Relaxed structures: Sr2Au4Zn3Ga

In Sr2Au4Zn3Ga, one Zn atom in 9 (4-fold site) was replaced by Al or Co. All runs used one cell of 30 atoms, in which the atoms and the lattice relaxed.

Sr2Au4Zn3Ga (C222), relaxed in PBEsol:
{"group": "C222", "cell": {"a": 6.443, "b": 6.478, "c": 9.975}, "sites": [["Au", "2a", 0, 0, 0], ["Au", "2b", 0, 0.5, 0], ["Au", "4k", 0.25, 0.25, 0.624], ["Ga", "2d", 0, 0, 0.5], ["Sr", "4k", 0.25, 0.25, 0.2449], ["Zn", "2c", 0, 0.5, 0.5], ["Zn", "4k", 0.25, 0.25, 0.8778]]}

Sr2Au4Zn3Ga (C222), relaxed in r2SCAN:
{"group": "C222", "cell": {"a": 6.505, "b": 6.532, "c": 10.019}, "sites": [["Au", "2a", 0, 0, 0], ["Au", "2b", 0, 0.5, 0], ["Au", "4k", 0.25, 0.25, 0.6235], ["Ga", "2d", 0, 0, 0.5], ["Sr", "4k", 0.25, 0.25, 0.2453], ["Zn", "2c", 0, 0.5, 0.5], ["Zn", "4k", 0.25, 0.25, 0.8784]]}

Al substituting for Zn (4-fold site) in Sr2Au4Zn3Ga (C222), 1 in 9, relaxed in PBEsol:
{"group": "C222", "cell": {"a": 6.329, "b": 19.46, "c": 10.138}, "sites": [["Al", "2c", 0, 0.5, 0.5], ["Au", "2a", 0, 0, 0], ["Au", "2b", 0, 0.5, 0], ["Au", "4g", 0, 0.1734, 0], ["Au", "4g", 0, 0.3269, 0], ["Au", "4k", 0.25, 0.25, 0.3894], ["Au", "8l", 0.2448, 0.4209, 0.6331], ["Ga", "2d", 0, 0, 0.5], ["Ga", "4h", 0, 0.3388, 0.5], ["Sr", "4k", 0.25, 0.25, 0.7452], ["Sr", "8l", 0.2481, 0.0831, 0.2384], ["Zn", "4h", 0, 0.1593, 0.5], ["Zn", "4k", 0.25, 0.25, 0.1397], ["Zn", "8l", 0.25, 0.0868, 0.8837]]}

Al substituting for Zn (4-fold site) in Sr2Au4Zn3Ga (C222), 1 in 9, relaxed in r2SCAN:
{"group": "C222", "cell": {"a": 6.413, "b": 19.594, "c": 10.165}, "sites": [["Al", "2c", 0, 0.5, 0.5], ["Au", "2a", 0, 0, 0], ["Au", "2b", 0, 0.5, 0], ["Au", "4g", 0, 0.172, 0], ["Au", "4g", 0, 0.3284, 0], ["Au", "4k", 0.25, 0.25, 0.3865], ["Au", "8l", 0.2446, 0.4204, 0.6307], ["Ga", "2d", 0, 0, 0.5], ["Ga", "4h", 0, 0.3376, 0.5], ["Sr", "4k", 0.25, 0.25, 0.7469], ["Sr", "8l", 0.2483, 0.0832, 0.2398], ["Zn", "4h", 0, 0.1604, 0.5], ["Zn", "4k", 0.25, 0.25, 0.1352], ["Zn", "8l", 0.2497, 0.0861, 0.8825]]}

Co substituting for Zn (4-fold site) in Sr2Au4Zn3Ga (C222), 1 in 9, spin-polarized, relaxed in PBEsol:
{"group": "C222", "cell": {"a": 6.361, "b": 19.185, "c": 10.13}, "sites": [["Au", "2a", 0, 0, 0], ["Au", "2b", 0, 0.5, 0], ["Au", "4g", 0, 0.1726, 0], ["Au", "4g", 0, 0.3269, 0], ["Au", "4k", 0.25, 0.25, 0.6087], ["Au", "8l", 0.2478, 0.0787, 0.3666], ["Co", "2d", 0, 0, 0.5], ["Ga", "2c", 0, 0.5, 0.5], ["Ga", "4h", 0, 0.1577, 0.5], ["Sr", "4k", 0.25, 0.25, 0.2581], ["Sr", "8l", 0.2493, 0.0819, 0.7562], ["Zn", "4h", 0, 0.3411, 0.5], ["Zn", "4k", 0.25, 0.25, 0.859], ["Zn", "8l", 0.2489, 0.4132, 0.118]]}

Co substituting for Zn (4-fold site) in Sr2Au4Zn3Ga (C222), 1 in 9, spin-polarized, relaxed in r2SCAN (doubtful):
{"group": "C222", "cell": {"a": 6.513, "b": 19.605, "c": 9.963}, "sites": [["Au", "2a", 0, 0, 0], ["Au", "2b", 0, 0.5, 0], ["Au", "4g", 0, 0.1687, 0], ["Au", "4g", 0, 0.3315, 0], ["Au", "4k", 0.25, 0.25, 0.3829], ["Au", "8l", 0.2493, 0.4181, 0.625], ["Co", "2c", 0, 0.5, 0.5], ["Ga", "2d", 0, 0, 0.5], ["Ga", "4h", 0, 0.3363, 0.5], ["Sr", "4k", 0.25, 0.25, 0.7505], ["Sr", "8l", 0.25, 0.4174, 0.2459], ["Zn", "4h", 0, 0.1642, 0.5], ["Zn", "4k", 0.25, 0.25, 0.1269], ["Zn", "8l", 0.2495, 0.0844, 0.8803]]}
